Relaxed structures: Ti3MoIr2

Films of Ti3MoIr2 were cut with (010) or (100) faces. Each has the bulk's composition, and bare surfaces. Indices refer to the conventional cell of the ordered crystal (Cmmm). On the cubic axes of the simpler crystal in which Mo and Ir aren't told apart, (010) is of the type {110} and (100) is of the type {110}. The in-plane lattice was held at the bulk's, and all atoms relaxed.

Ti3MoIr2 (Cmmm), relaxed in PBEsol (Quantum ESPRESSO):
{"group": "Cmmm", "cell": {"a": 4.36, "b": 13.048, "c": 3.09}, "sites": [["Ir", "4j", 0, 0.1684, 0.5], ["Mo", "2c", 0, 0.5, 0.5], ["Ti", "2a", 0, 0, 0], ["Ti", "4i", 0, 0.3366, 0]]}

The (010) surface of Ti3MoIr2 (Cmmm), 13.1 Å film, relaxed in r2SCAN (VASP):
12
Lattice="3.1101 0 0 0 4.4014 0 0 0 23.9198" pbc="T T F"
Ti 0 0 6.482
Ir 1.555 2.201 6.61
Ti 0 2.201 8.639
Mo 1.555 0 8.688
Ti 0 0 10.818
Ir 1.555 2.201 10.885
Ir 1.555 0 13.035
Ti 0 2.201 13.102
Mo 1.555 2.201 15.231
Ti 0 0 15.281
Ir 1.555 0 17.31
Ti 0 2.201 17.438

The (010) surface of Ti3MoIr2 (Cmmm), 13.1 Å film, relaxed in PBEsol (Quantum ESPRESSO):
12
Lattice="3.0903 0 0 0 4.3601 0 0 0 23.9198" pbc="T T F"
Ti 0 0 6.538
Ir 1.545 2.18 6.656
Mo 1.545 0 8.713
Ti 0 2.18 8.676
Ti 0 0 10.83
Ir 1.545 2.18 10.893
Ir 1.545 0 13.026
Ti 0 2.18 13.089
Ti 0 0 15.244
Mo 1.545 2.18 15.207
Ir 1.545 0 17.263
Ti 0 2.18 17.382

The (100) surface of Ti3MoIr2 (Cmmm), 10.9 Å film, relaxed in r2SCAN (VASP):
30
Lattice="13.1626 0 0 0 3.1101 0 0 0 21.7207" pbc="T T F"
Ti 2.177 0 6.426
Ti 6.581 0 6.378
Ti 10.985 0 6.426
Mo 0 1.555 6.429
Ir 4.405 1.555 6.615
Ir 8.758 1.555 6.615
Ti 4.427 0 8.628
Ti 8.736 0 8.628
Ir 2.165 1.555 8.649
Ir 10.998 1.555 8.649
Ti 0 0 8.651
Mo 6.581 1.555 8.68
Ti 2.156 0 10.86
Ti 6.581 0 10.86
Ti 11.006 0 10.86
Mo 0 1.555 10.86
Ir 4.348 1.555 10.86
Ir 8.814 1.555 10.86
Mo 6.581 1.555 13.04
Ti 0 0 13.069
Ti 4.427 0 13.093
Ti 8.736 0 13.093
Ir 2.165 1.555 13.072
Ir 10.998 1.555 13.072
Ir 4.405 1.555 15.106
Ir 8.758 1.555 15.106
Ti 2.177 0 15.295
Ti 6.581 0 15.343
Ti 10.985 0 15.295
Mo 0 1.555 15.292

The (100) surface of Ti3MoIr2 (Cmmm), 10.9 Å film, relaxed in PBEsol (Quantum ESPRESSO):
30
Lattice="13.0484 0 0 0 3.0903 0 0 0 21.7207" pbc="T T F"
Ti 6.524 0 6.43
Ti 2.156 0 6.467
Ti 10.892 0 6.467
Mo 0 1.545 6.488
Ir 4.363 1.545 6.651
Ir 8.685 1.545 6.651
Ti 0 0 8.675
Ti 4.389 0 8.654
Ti 8.66 0 8.654
Ir 2.152 1.545 8.669
Mo 6.524 1.545 8.7
Ir 10.896 1.545 8.669
Ti 2.139 0 10.86
Ti 6.524 0 10.86
Ti 10.909 0 10.86
Mo 0 1.545 10.86
Ir 4.312 1.545 10.86
Ir 8.736 1.545 10.86
Ti 0 0 13.046
Mo 6.524 1.545 13.021
Ti 4.389 0 13.067
Ti 8.66 0 13.067
Ir 2.152 1.545 13.052
Ir 10.896 1.545 13.052
Ir 4.363 1.545 15.069
Ir 8.685 1.545 15.069
Mo 0 1.545 15.233
Ti 2.156 0 15.254
Ti 6.524 0 15.291
Ti 10.892 0 15.254
